Relaxed structures: In5GaAs6

One point defect at a time was put into In5GaAs6: In vacancy (next to 6 As); In vacancy (next to 6 As, 1 Ga and 1 In); In vacancy (next to 6 As and 2 In). The perfect cell has 24 atoms. Its lattice was held, and the atoms relaxed.

In5GaAs6 (Amm2), relaxed in PBEsol (VASP):
{"group": "Amm2", "cell": {"a": 16.585, "b": 5.595, "c": 5.744}, "sites": [["As", "2a", 0, 0, 0.4574], ["As", "2b", 0.5, 0, 0.6002], ["As", "4c", 0.1814, 0, 0.0565], ["As", "4c", 0.3262, 0, 0.9263], ["Ga", "2b", 0.5, 0, 0.0628], ["In", "2a", 0, 0, 0.9613], ["In", "4c", 0.1643, 0, 0.5573], ["In", "4c", 0.3475, 0, 0.419]]}

A neutral In vacancy (next to 6 As) in In5GaAs6 (Amm2), 24-atom cell, relaxed in PBEsol (VASP):
23
Lattice="0 5.5948 0 0 0 -5.7445 -16.5848 0 0" pbc="T T T"
As -0.003 1.808 -5.698
As -13.652 0.101 -5.634
As -2.94 0.101 -5.634
In -14.104 2.959 -5.461
In -2.487 2.959 -5.461
Ga -8.296 5.588 -5.466
As -8.296 2.817 -5.244
As -0.003 0.007 -3.898
In -10.927 5.569 -3.176
In -5.664 5.569 -3.176
As -11.182 2.778 -3.085
As -5.41 2.778 -3.085
In -0.003 2.754 -2.859
In -14.113 0.188 -2.678
In -2.479 0.188 -2.678
As -13.645 2.976 -2.64
As -2.946 2.976 -2.64
Ga -8.296 2.815 -2.546
As -8.296 0.02 -2.396
As -11.214 5.524 -0.283
As -5.378 5.524 -0.283
In -10.932 2.727 -0.25
In -5.66 2.727 -0.25

A neutral In vacancy (next to 6 As, 1 Ga and 1 In) in In5GaAs6 (Amm2), 24-atom cell, relaxed in PBEsol (VASP):
23
Lattice="0 5.5948 0 0 0 -5.7445 -16.5848 0 0" pbc="T T T"
As -5.424 0.028 -5.73
In -13.856 2.595 -5.651
As -13.424 5.397 -5.7
As -2.978 0.072 -5.639
In -2.721 2.862 -5.602
As -8.323 2.991 -5.276
Ga -9.101 5.352 -4.818
As -11.24 3.528 -3.151
As -16.431 0.017 -2.956
In -5.891 0.014 -2.855
In -16.4 2.816 -2.946
As -5.452 2.819 -2.939
In -13.551 5.323 -2.858
In -2.648 0.054 -2.768
As -13.471 2.447 -2.812
As -2.997 2.85 -2.753
Ga -8.752 2.611 -2.741
As -8.624 0.057 -2.39
As -10.924 0.111 -0.792
In -10.908 2.843 -0.267
In -5.729 2.821 -0.118
As 0 2.805 -0.08
In -16.284 5.591 -0.094

A neutral In vacancy (next to 6 As and 2 In) in In5GaAs6 (Amm2), 24-atom cell, relaxed in PBEsol (VASP):
23
Lattice="0 5.5948 0 0 0 -5.7445 -16.5848 0 0" pbc="T T T"
In -2.752 2.707 -5.727
In -13.856 2.828 -5.719
Ga -8.04 0.043 -5.405
As -8.239 2.805 -5.211
As -3.013 5.552 -4.774
In -10.862 0.017 -3.161
As -11.162 2.82 -3.157
As -5.308 2.82 -3.174
As -0.173 0.153 -3.06
In -0.406 3.001 -3.13
In -5.575 5.585 -3.014
In -14.047 0.042 -2.886
As -3.001 1.837 -2.876
As -13.609 2.831 -2.88
Ga -8.111 2.668 -2.564
As -8.234 5.518 -2.338
In -5.683 2.942 -0.359
As -11.162 0.035 -0.255
In -0.409 0.167 -0.266
In -10.794 2.836 -0.346
As -5.285 0.135 -0.179
As -16.565 2.96 -0.223
As -13.61 0.033 -0.024
